Relaxed structures: NaBa3Ru2O9

In NaBa3Ru2O9, one Ru atom in 4 was replaced by Mn, Sb or Ir. All runs used one cell of 30 atoms, in which the atoms and the lattice relaxed.

NaBa3Ru2O9 (P63/mmc), spin-polarized, not the ground state, relaxed in r2SCAN:
{"group": "P6_3/mmc", "cell": {"a": 5.864, "c": 14.513}, "sites": [["Ba", "2b", 0, 0, 0.25], ["Ba", "4f", "1/3", "2/3", 0.0914], ["Na", "2a", 0, 0, 0], ["O", "6h", 0.0349, 0.5175, 0.75], ["O", "12k", 0.1775, 0.355, 0.5899], ["Ru", "4f", "1/3", "2/3", 0.6549]]}

NaBa3Ru2O9 (P63/mmc), spin-polarized, not the ground state, relaxed in PBEsol:
{"group": "P6_3/mmc", "cell": {"a": 5.813, "c": 14.446}, "sites": [["Ba", "2b", 0, 0, 0.25], ["Ba", "4f", "1/3", "2/3", 0.0921], ["Na", "2a", 0, 0, 0], ["O", "6h", 0.0318, 0.5159, 0.75], ["O", "12k", 0.1765, 0.3529, 0.5902], ["Ru", "4f", "1/3", "2/3", 0.6555]]}

Mn substituting for Ru in NaBa3Ru2O9 (P63/mmc), 1 in 4, spin-polarized, not the ground state, relaxed in r2SCAN:
30
Lattice="5.8381 0 0 -2.919 5.0559 0 0 0 14.413" pbc="T T T"
O 1.55 0.895 1.287
O 4.288 0.895 1.287
O 2.919 3.266 1.287
Ba 0 3.371 1.276
Ru 2.919 1.685 2.225
Ba 0 0 3.619
O 2.919 0.184 3.606
O 1.619 2.436 3.606
O 4.219 2.436 3.606
Ru 2.919 1.685 4.995
O 1.547 0.893 5.92
O 4.291 0.893 5.92
O 2.919 3.269 5.92
Ba 0 3.371 6.033
Na 0 0 7.272
O 0 1.845 8.526
O -1.321 4.133 8.526
O 1.321 4.133 8.526
Ba 2.919 1.685 8.629
Mn 0 3.371 9.366
Ba 0 0 10.757
O -1.285 2.629 10.8
O 1.285 2.629 10.8
O 0 4.855 10.8
Ru 0 3.371 12.114
Ba 2.919 1.685 13.034
O 0 1.803 13.094
O -1.357 4.154 13.094
O 1.357 4.154 13.094
Na 0 0 14.382

Mn substituting for Ru in NaBa3Ru2O9 (P63/mmc), 1 in 4, spin-polarized, not the ground state, relaxed in PBEsol:
30
Lattice="5.7849 0 0 -2.8924 5.0098 0 0 0 14.3511" pbc="T T T"
O 1.526 0.881 1.29
O 4.259 0.881 1.29
O 2.892 3.247 1.29
Ba 0 3.34 1.259
Ru 2.892 1.67 2.229
Ba 0 0 3.603
O 2.892 0.166 3.595
O 1.59 2.422 3.595
O 4.195 2.422 3.595
Ru 2.892 1.67 4.967
O 1.524 0.88 5.895
O 4.261 0.88 5.895
O 2.892 3.25 5.895
Ba 0 3.34 5.995
Na 0 0 7.242
O 0 1.823 8.494
O -1.314 4.098 8.494
O 1.314 4.098 8.494
Ba 2.892 1.67 8.609
Mn 0 3.34 9.328
Ba 0 0 10.727
O -1.284 2.598 10.74
O 1.284 2.598 10.74
O 0 4.823 10.74
Ru 0 3.34 12.051
Ba 2.892 1.67 12.971
O 0 1.775 13.033
O -1.355 4.122 13.033
O 1.355 4.122 13.033
Na 0 0 14.322

Sb substituting for Ru in NaBa3Ru2O9 (P63/mmc), 1 in 4, spin-polarized, not the ground state, relaxed in r2SCAN:
30
Lattice="5.9004 0 0 -2.9502 5.1099 0 0 0 14.582" pbc="T T T"
Na 0 0 0.001
O 1.575 0.91 1.306
O 4.325 0.91 1.306
O 2.95 3.291 1.306
Ba 0 3.407 1.337
Ru 2.95 1.703 2.216
O 2.95 0.204 3.596
O 1.652 2.453 3.596
O 4.249 2.453 3.596
Ba 0 0 3.674
Ru 2.95 1.703 4.99
O 1.573 0.908 5.916
O 4.327 0.908 5.916
O 2.95 3.293 5.916
Ba 0 3.407 6.117
Na 0 0 7.295
Ba 2.95 1.703 8.558
O 0 1.773 8.593
O -1.415 4.223 8.593
O 1.415 4.223 8.593
Sb 0 3.407 9.597
Ba 0 0 10.804
O -1.314 2.648 11.012
O 1.314 2.648 11.012
O 0 4.924 11.012
Ru 0 3.407 12.418
Ba 2.95 1.703 13.122
O 0 1.829 13.347
O -1.367 4.196 13.347
O 1.367 4.196 13.347

Sb substituting for Ru in NaBa3Ru2O9 (P63/mmc), 1 in 4, spin-polarized, not the ground state, relaxed in PBEsol:
30
Lattice="5.853 0 0 -2.9265 5.0688 0 0 0 14.5387" pbc="T T T"
Na 0 0 0.006
O 1.553 0.897 1.31
O 4.3 0.897 1.31
O 2.926 3.276 1.31
Ba 0 3.379 1.339
Ru 2.926 1.69 2.219
O 2.926 0.19 3.589
O 1.627 2.44 3.589
O 4.226 2.44 3.589
Ba 0 0 3.666
Ru 2.926 1.69 4.966
O 1.552 0.896 5.899
O 4.301 0.896 5.899
O 2.926 3.277 5.899
Ba 0 3.379 6.083
Na 0 0 7.258
Ba 2.926 1.69 8.499
O 0 1.742 8.567
O -1.418 4.198 8.567
O 1.418 4.198 8.567
Sb 0 3.379 9.57
Ba 0 0 10.766
O -1.319 2.618 10.994
O 1.319 2.618 10.994
O 0 4.902 10.994
Ru 0 3.379 12.376
Ba 2.926 1.69 13.068
O 0 1.806 13.307
O -1.362 4.166 13.307
O 1.362 4.166 13.307

Ir substituting for Ru in NaBa3Ru2O9 (P63/mmc), 1 in 4, spin-polarized, not the ground state, relaxed in r2SCAN (doubtful):
30
Lattice="5.87 0 0 -2.935 5.0835 0 0 0 14.5168" pbc="T T T"
Na 0 0 0.007
O 1.565 0.904 1.318
O 4.305 0.904 1.318
O 2.935 3.277 1.318
Ba 0 3.389 1.299
Ru 2.935 1.695 2.268
Ba 0 0 3.628
O 2.935 0.178 3.64
O 1.621 2.453 3.64
O 4.249 2.453 3.64
Ru 2.935 1.695 5.018
Ba 0 3.389 5.92
O 1.563 0.903 5.961
O 4.306 0.903 5.961
O 2.935 3.278 5.961
Na 0 0 7.254
O 0 1.811 8.536
O -1.367 4.178 8.536
O 1.367 4.178 8.536
Ba 2.935 1.695 8.553
Ir 0 3.389 9.536
O -1.323 2.625 10.849
O 1.323 2.625 10.849
O 0 4.917 10.849
Ba 0 0 10.927
Ru 0 3.389 12.262
O 0 1.805 13.219
O -1.372 4.181 13.219
O 1.372 4.181 13.219
Ba 2.935 1.695 13.253

Ir substituting for Ru in NaBa3Ru2O9 (P63/mmc), 1 in 4, spin-polarized, not the ground state, relaxed in PBEsol (doubtful):
30
Lattice="5.8218 0 0 -2.9109 5.0418 0 0 0 14.3435" pbc="T T T"
Ba 0 3.361 1.237
O 1.541 0.89 1.289
O 4.281 0.89 1.289
O 2.911 3.262 1.289
Ru 2.911 1.681 2.233
Ba 0 0 3.58
O 2.911 0.173 3.596
O 1.605 2.434 3.596
O 4.217 2.434 3.596
Ru 2.911 1.681 4.964
O 1.542 0.89 5.898
O 4.28 0.89 5.898
O 2.911 3.261 5.898
Ba 0 3.361 5.925
Na 0 0 7.2
O 0 1.802 8.448
O -1.35 4.141 8.448
O 1.35 4.141 8.448
Ba 2.911 1.681 8.474
Ir 0 3.361 9.498
O -1.374 2.568 10.742
O 1.374 2.568 10.742
O 0 4.948 10.742
Ba 0 0 10.76
Ru 0 3.361 12.038
Ba 2.911 1.681 13.048
O 0 1.804 13.042
O -1.348 4.14 13.042
O 1.348 4.14 13.042
Na 0 0 14.317
